SrSO2 (Aea2)

SrSO2 was built from SrS3 (Aea2) by replacing 66.7% of the S by O in an ordered pattern.

r2SCAN: meta-GGA DFT (VASP), gave the structure
HSE06: hybrid DFT (VASP), at the r2SCAN geometry
PBEsol: plane-wave DFT (VASP), relaxed for itself
SevenNet-0: machine-learned potential, relaxed for itself

Computing times, on virtual CPUs of a shared Intel Xeon server
Method | k-points | One run
r2SCAN (VASP) | 4×5×5 | 2.2 min on 1 CPU
PBEsol (VASP) | 4×5×5 | 49 s on 1 CPU
LAK (VASP) | 4×5×5 | 3.3 min on 1 CPU
MS1 (VASP) | 4×5×5 | 3.1 min on 1 CPU
DSH (VASP) | 2×3×3 | 2.2 min on 2 CPUs
HSE06 (VASP) | 3×4×4 | 3.4 min on 12 CPUs
SevenNet-0 | n/a | under 1 s on 1 CPU
One run is the wall time to compute the 8-atom cell from scratch, at fixed geometry with those k-points, plus any analysis of its bands, orbitals and charges, which differs between methods. One run of DSH (VASP) leaves out the run for its permittivity. Semilocal runs correct the energies, forces and stresses of HSE06 (VASP) for a coarse k-mesh, and a single run's time leaves them out.

The formation energy's elemental references include the S8 molecule. The HSE06 k-mesh is coarse, which can put its gap about 0.05 eV off.

The crystal is orthorhombic (Aea2). Its primitive cell in POSCAR format:
SrSO2
1.0
-6.1041 0 0
0 -3.3056 3.2463
0 3.3056 3.2463
S O Sr
2 4 2
Direct
0 0.4827 0.4827
0.5 0.9827 0.9827
0.1305 0.7832 0.4823
0.8695 0.4823 0.7832
0.3695 0.2832 0.9823
0.6305 0.9823 0.2832
0 0.9998 0.9998
0.5 0.4998 0.4998

Property | r2SCAN | HSE06 | PBEsol | SevenNet-0
Band gap (eV) | 2.53 | 3.56 | 2.06 | n/a
Formation energy (eV/atom) | −2.065 | n/a | −1.964 | −1.851
Volume per atom (Å³) | 16.38 | n/a | 15.99 | 16.80
Mean static permittivity | n/a | n/a | 9.5 | n/a
Bulk modulus (GPa) | 60 | n/a | 59 | n/a
Harmonic-mean hole mass (m_e) | 1.69 | 1.57 | 1.69 | n/a

In r2SCAN the gap is direct; the valence edge is mainly O p and S p; the conduction edge is mainly S p and O p. The hybrid DSH in the program VASP disagrees on the band gap, giving 4.74 eV.

At 0 K, PBEsol finds no imaginary vibration at the zone centre, though SevenNet-0 finds it unstable, with imaginary vibration at the zone centre (down to 44i cm⁻¹).